Relaxed structures: In2Al2PAs3

Films of In2Al2PAs3 with (010) faces were cut to different thicknesses. Each has the bulk's composition, and bare surfaces. Indices refer to the conventional cell of the ordered crystal (Cm). On the hexagonal axes of the simpler crystal in which P and As aren't told apart, (010) is of the type {11-20}. The in-plane lattice was held at the bulk's, and all atoms relaxed.

In2Al2PAs3 (Cm), relaxed in LDA (GPAW):
{"group": "Cm", "cell": {"a": 13.557, "b": 4.079, "c": 7.063, "beta": 100.02}, "sites": [["Al", "2a", 0.0597, 0, 0.6794], ["Al", "2a", 0.0605, 0.5, 0.1941], ["As", "2a", 0.0073, 0, 0.0021], ["As", "2a", 0.2412, 0, 0.744], ["As", "2a", 0.2425, 0.5, 0.2504], ["In", "2a", 0.3125, 0.5, 0.938], ["In", "2a", 0.3185, 0, 0.4389], ["P", "2a", 0.0078, 0.5, 0.503]]}

The (010) surface of In2Al2PAs3 (Cm), 4.1 Å film, relaxed in LDA (GPAW):
16
Lattice="7.0625 -0.0002 0 -2.3583 13.35 0 0 0 15.0444" pbc="T T F"
As 1.345 3.534 6.124
As 3.678 10.274 6.128
As -0.971 6.712 6.286
P 3.746 0.034 6.511
Al 1.027 5.681 7.197
In -1.38 9.083 7.231
In 3.331 2.368 7.288
Al 3.334 12.376 7.285
In -0.201 2.408 7.813
Al 4.513 5.701 7.759
In 2.151 9.043 7.756
Al -0.153 12.356 7.847
P 2.566 6.709 8.533
As 0.208 0.037 8.759
As 4.857 3.599 8.916
As 0.166 10.209 8.92

The (010) surface of In2Al2PAs3 (Cm), 6.1 Å film, relaxed in LDA (GPAW):
24
Lattice="7.0625 -0.0002 0 -2.3583 13.35 0 0 0 17.0887" pbc="T T F"
As 1.143 3.449 6.155
As 3.412 10.098 6.162
As -1.153 6.542 6.345
P 1.203 13.242 6.44
In 3.374 2.352 6.806
In -1.378 9.074 6.79
Al 1.048 5.724 6.976
Al 3.301 12.383 6.954
As 0.201 0.027 8.544
In 0.245 2.682 8.544
As 4.865 3.562 8.544
Al 4.894 6.014 8.544
P 2.552 6.691 8.544
In 2.551 9.276 8.544
As 0.138 10.23 8.544
Al 0.263 12.678 8.544
Al 1.048 5.724 10.112
Al 3.301 12.383 10.134
In 3.374 2.352 10.283
In -1.378 9.074 10.298
P 1.203 13.242 10.649
As -1.153 6.542 10.744
As 1.143 3.449 10.933
As 3.412 10.098 10.927

The (010) surface of In2Al2PAs3 (Cm), 8.2 Å film, relaxed in LDA (GPAW):
32
Lattice="7.0625 -0.0002 0 -2.3583 13.35 0 0 0 19.1331" pbc="T T F"
As 1.15 3.467 6.062
As 3.438 10.107 6.068
As -1.156 6.554 6.391
P 1.204 13.246 6.504
In 3.292 2.344 6.941
In -1.435 9.069 6.931
Al 0.995 5.657 7.092
Al 3.268 12.318 7.052
In 0.119 2.587 8.307
In 2.465 9.193 8.325
Al 4.799 5.957 8.486
Al 0.186 12.631 8.516
As 4.795 3.514 8.647
P 2.493 6.655 8.596
As 0.103 10.191 8.647
As -2.212 13.334 8.585
As 1.283 3.516 10.486
As -1.033 6.659 10.549
As 3.616 10.189 10.486
P 1.314 13.33 10.537
Al 1.365 5.956 10.618
Al 3.62 12.632 10.647
In 3.645 2.518 10.808
In -1.061 9.262 10.826
Al -0.185 12.332 12.041
Al 4.447 5.643 12.081
In -0.255 2.394 12.202
In 2.113 9.019 12.192
P 2.383 6.571 12.629
As -2.335 13.229 12.742
As 4.617 3.432 13.065
As -0.029 10.142 13.071

The (010) surface of In2Al2PAs3 (Cm), 10.2 Å film, relaxed in LDA (GPAW):
40
Lattice="7.0625 -0.0002 0 -2.3583 13.35 0 0 0 21.1775" pbc="T T F"
As 1.098 3.452 6.105
As 3.376 10.086 6.104
As 5.886 6.516 6.405
P 1.168 13.209 6.529
In -1.472 9.037 6.848
In 3.261 2.31 6.868
Al 0.982 5.652 7.11
Al 3.244 12.307 7.059
In 0.126 2.596 8.398
In 2.458 9.198 8.407
As 4.792 3.513 8.508
Al 4.793 5.946 8.522
As 0.088 10.19 8.505
P 2.491 6.654 8.617
Al 0.165 12.62 8.565
As -2.225 13.332 8.587
In 3.64 2.491 10.589
As 1.251 3.49 10.589
Al 1.332 5.943 10.589
As -1.082 6.616 10.589
In -1.097 9.226 10.589
As 3.549 10.151 10.589
Al 3.565 12.61 10.589
P 1.259 13.299 10.589
P 2.491 6.654 12.561
Al 0.165 12.62 12.613
As -2.225 13.332 12.591
As 4.792 3.513 12.669
Al 4.793 5.946 12.656
As 0.088 10.19 12.673
In 0.126 2.596 12.78
In 2.458 9.198 12.771
Al 0.982 5.652 14.067
Al 3.244 12.307 14.118
In 3.261 2.31 14.31
In -1.472 9.037 14.329
P 1.168 13.209 14.648
As 5.886 6.516 14.773
As 1.098 3.452 15.072
As 3.376 10.086 15.074
